Trigonal In4AlGaSb6 from first principles

This crystal was derived from In2GaP3 (P3m1; itself made from InP by substitution) by replacing P by Sb, then making a 1 + 1 superlattice of Ga and Al (0001) planes ({111} on the underlying cubic axes).

PBE: plane-wave DFT (VASP), gave the structure
PET-OMat-S: machine-learned potential, relaxed for itself

Computing times, on virtual CPUs of a shared server
Method | k-points | One run
PBE (VASP) | 6×6×1 | 2.9 min on 1 CPU
r2SCAN (VASP) | 6×6×1 | 21 min on 2 CPUs
PET-OMat-S | n/a | under 1 s on 1 CPU
One run is the wall time to compute the 12-atom cell from scratch, at fixed geometry with those k-points, plus any analysis of its bands, orbitals and charges, which differs between methods.

The crystal is trigonal (P3m1). Its primitive cell in extended XYZ format, in Å:
12
Lattice="4.5983 0 0 -2.2991 3.9822 0 0 0 22.5168" pbc="T T T"
Sb 0 0 2.944
Sb 0 0 14.194
Sb 2.299 1.327 6.443
Sb 2.299 1.327 17.698
Sb 0 2.655 10.312
Sb 0 2.655 21.571
Al 2.299 1.327 3.749
Ga 2.299 1.327 15
In 0 0 0.069
In 0 0 11.326
In 0 2.655 7.455
In 0 2.655 18.709

Al has 4 Sb at 2.69 to 2.77 Å; In has 4 Sb at 2.84 to 2.87 Å; Ga has 4 Sb at 2.70 to 2.77 Å.

Formation energy (eV/atom): PBE gives −0.117, PET-OMat-S gives −0.107
Volume per atom (Å³): PBE gives 34.36, PET-OMat-S gives 34.37
Bulk modulus (GPa): PBE gives 39, PET-OMat-S gives 38
Shear modulus (GPa): PBE gives 21, PET-OMat-S gives 18

It has no band gap in PBE.

At 0 K, PBE finds no imaginary vibration at the zone centre.